Relaxed structures: Mn4SeTe3

In Mn4SeTe3, every Mn atom was replaced by Mg, Fe or Cu. Each began in the structure of Mn4SeTe3, and the atoms and the lattice relaxed within its symmetry.

Mn4SeTe3 (P-6m2), spin-polarized, not the ground state, relaxed in PBEsol (GPAW) (doubtful):
{"group": "P-6m2", "cell": {"a": 4.019, "c": 11.341}, "sites": [["Mn", "2g", 0, 0, 0.1179], ["Mn", "2g", 0, 0, 0.3742], ["Se", "1e", "2/3", "1/3", 0], ["Te", "1f", "2/3", "1/3", 0.5], ["Te", "2h", "1/3", "2/3", 0.2486]]}

Mg4SeTe3 (P-6m2), relaxed in PBEsol (GPAW):
{"group": "P-6m2", "cell": {"a": 4.089, "c": 13.458}, "sites": [["Mg", "2g", 0, 0, 0.1164], ["Mg", "2g", 0, 0, 0.3719], ["Se", "1e", "2/3", "1/3", 0], ["Te", "1f", "2/3", "1/3", 0.5], ["Te", "2h", "1/3", "2/3", 0.244]]}

Mg4SeTe3 (P-6m2), held on the lattice of Mn4SeTe3, relaxed in PBEsol (GPAW) (doubtful):
{"group": "P-6m2", "cell": {"a": 4.019, "c": 11.342}, "sites": [["Mg", "2g", 0, 0, 0.1177], ["Mg", "2g", 0, 0, 0.372], ["Se", "1e", "2/3", "1/3", 0], ["Te", "1f", "2/3", "1/3", 0.5], ["Te", "2h", "1/3", "2/3", 0.2437]]}
